Relaxed structures: CsCd4As3

In CsCd4As3, every Cd atom was replaced by Sn or Hg. Each began in the structure of CsCd4As3, and the atoms and the lattice relaxed within its symmetry.

CsCd4As3 (P4/mmm), relaxed in PBE (VASP):
{"group": "P4/mmm", "cell": {"a": 4.582, "c": 11.037}, "sites": [["As", "1a", 0, 0, 0], ["As", "2h", 0.5, 0.5, 0.2987], ["Cd", "4i", 0, 0.5, 0.162], ["Cs", "1b", 0, 0, 0.5]]}

CsCd4As3 (P4/mmm), relaxed in revPBE (SIESTA):
{"group": "P4/mmm", "cell": {"a": 4.598, "c": 11.02}, "sites": [["As", "1a", 0, 0, 0], ["As", "2h", 0.5, 0.5, 0.3005], ["Cd", "4i", 0, 0.5, 0.1623], ["Cs", "1b", 0, 0, 0.5]]}

CsHg4As3 (P4/mmm), unstable to distortion according to a learned potential, relaxed in PBE (VASP) (doubtful):
{"group": "P4/mmm", "cell": {"a": 4.85, "c": 9.994}, "sites": [["As", "1a", 0, 0, 0], ["As", "2h", 0.5, 0.5, 0.303], ["Cs", "1b", 0, 0, 0.5], ["Hg", "4i", 0, 0.5, 0.1657]]}

CsHg4As3 (P4/mmm), unstable to distortion according to a learned potential, relaxed in r2SCAN (VASP):
{"group": "P4/mmm", "cell": {"a": 4.761, "c": 10.063}, "sites": [["As", "1a", 0, 0, 0], ["As", "2h", 0.5, 0.5, 0.3011], ["Cs", "1b", 0, 0, 0.5], ["Hg", "4i", 0, 0.5, 0.1651]]}

CsHg4As3 (P4/mmm), unstable to distortion according to a learned potential, relaxed in revPBE (SIESTA):
{"group": "P4/mmm", "cell": {"a": 4.816, "c": 9.738}, "sites": [["As", "1a", 0, 0, 0], ["As", "2h", 0.5, 0.5, 0.3116], ["Cs", "1b", 0, 0, 0.5], ["Hg", "4i", 0, 0.5, 0.1708]]}

CsHg4As3 (P4/mmm), held on the lattice of CsCd4As3, relaxed in PBE (VASP):
{"group": "P4/mmm", "cell": {"a": 4.586, "c": 11.018}, "sites": [["As", "1a", 0, 0, 0], ["As", "2h", 0.5, 0.5, 0.3059], ["Cs", "1b", 0, 0, 0.5], ["Hg", "4i", 0, 0.5, 0.1658]]}
